Crystal record: LuLi5 (C2/m)

LuLi5 was modelled from ScAg5 (C2/m) by replacing Sc by Lu, then replacing Ag by Li.

How was it computed?
Structure relaxed by r2SCAN in a DFT program. Relaxed separately: the hybrid HSE06, PBEsol and the machine-learned potential PET-OMAD-S.

Computing times, on virtual CPUs of a shared AMD EPYC server
Method | k-points | One run
r2SCAN | 10×10×7 | 87 s on 1 CPU
PBEsol | 10×10×7 | 59 s on 1 CPU
r2SCAN+D3(BJ)+SOC | 10×10×7 | 93 s on 2 CPUs
HSE06 | 8×8×6 | 54 s on 4 CPUs
PET-OMAD-S | n/a | under 1 s on 1 CPU
One run is the wall time to compute the 6-atom cell from scratch, at fixed geometry with those k-points, plus any analysis of its bands, orbitals and charges, which differs between methods.

The cell's proportions changed by 62% as it relaxed. HSE06 tends to make a metal's bands too wide and its moments too large, so a GGA is often nearer to measurement. The density of states is a broadened average over interpolated bands, and can be 20% or more from the value at the Fermi level itself.

Where are the atoms?
{"space_group": "C2/m (No. 12)", "abc_angstrom": [11.479, 3.287, 7.366], "angles": [90, 108.34, 90], "sites": [["Lu", "2a", 0, 0, 0], ["Li", "2c", 0, 0, 0.5], ["Li", "4i", 0.3139, 0, 0.1783], ["Li", "4i", 0.3362, 0, 0.6403]]}

What does the calculation predict?
Property | r2SCAN | HSE06 | PBEsol | PET-OMAD-S
Formation energy (eV/atom) | 0.115 | 0.099 | 0.113 | 0.142
Volume per atom (Å³) | 21.99 | 22.15 | 21.11 | 21.38
Bulk modulus (GPa) | n/a | n/a | 19 | 17
Density of states within 0.4 eV of E_F (states/eV per atom) | 0.61 | 0.52 | 0.64 | n/a
Shear modulus (GPa) | n/a | n/a | 8 | 7
Debye temperature from elasticity (K) | n/a | n/a | 205 | 192

It has no band gap in r2SCAN, and the states at the Fermi level are mainly Lu d and Li s. It has none in HSE06 either.

What is known of its stability?
At 0 K, PBEsol finds no imaginary vibration at the zone centre. In r2SCAN it is unstable against its elements.